Relaxed structures: In2AlSb3

One point defect at a time was put into In2AlSb3: Al vacancy; In vacancy (site 1 of 2); In vacancy (site 2 of 2). The perfect cell has 24 atoms. Its lattice was held, and the atoms relaxed.

A neutral Al vacancy in In2AlSb3 (P3m1), 24-atom cell, relaxed in PBEsol (VASP):
{"group": "P3m1", "cell": {"a": 9.058, "c": 11.067}, "sites": [["Al", "3d", 0.0045, 0.5022, 0.3301], ["In", "1b", "1/3", "2/3", 0.9985], ["In", "1c", "2/3", "1/3", 0.6666], ["In", "3d", 0.1635, 0.327, 0.6486], ["In", "3d", 0.2992, 0.1496, 0.0143], ["Sb", "1a", 0, 0, 0.1917], ["Sb", "1b", "1/3", "2/3", 0.7359], ["Sb", "1c", "2/3", "1/3", 0.4045], ["Sb", "3d", 0.16, 0.3201, 0.3887], ["Sb", "3d", 0.3266, 0.1633, 0.7543], ["Sb", "3d", 0.5019, 0.0038, 0.0867]]}

A neutral In vacancy (site 1 of 2) in In2AlSb3 (P3m1), 24-atom cell, relaxed in PBEsol (VASP):
{"group": "P3m1", "cell": {"a": 9.058, "c": 11.067}, "sites": [["Al", "1c", "2/3", "1/3", 0.3376], ["Al", "3d", 0.1645, 0.3289, 0.3217], ["In", "1b", "1/3", "2/3", 0.6546], ["In", "3d", 0.0134, 0.5067, 0.0121], ["In", "3d", 0.3154, 0.1577, 0.6683], ["Sb", "1a", 0, 0, 0.7969], ["Sb", "1b", "1/3", "2/3", 0.3939], ["Sb", "1c", "2/3", "1/3", 0.0929], ["Sb", "3d", 0.1412, 0.2823, 0.0772], ["Sb", "3d", 0.3289, 0.1644, 0.4077], ["Sb", "3d", 0.5006, 0.0012, 0.7528]]}

A neutral In vacancy (site 2 of 2) in In2AlSb3 (P3m1), 24-atom cell, relaxed in PBEsol (VASP):
{"group": "P3m1", "cell": {"a": 9.058, "c": 11.067}, "sites": [["Al", "1c", "2/3", "1/3", 0.3303], ["Al", "3d", 0.1715, 0.343, 0.3429], ["In", "1a", 0, 0, 0.0104], ["In", "3d", 0.0034, 0.5017, 0.9894], ["In", "3d", 0.3457, 0.1728, 0.6696], ["Sb", "1a", 0, 0, 0.7524], ["Sb", "1b", "1/3", "2/3", 0.4368], ["Sb", "1c", "2/3", "1/3", 0.0835], ["Sb", "3d", 0.0538, 0.5269, 0.7345], ["Sb", "3d", 0.1702, 0.3404, 0.0968], ["Sb", "3d", 0.3334, 0.1667, 0.4086]]}
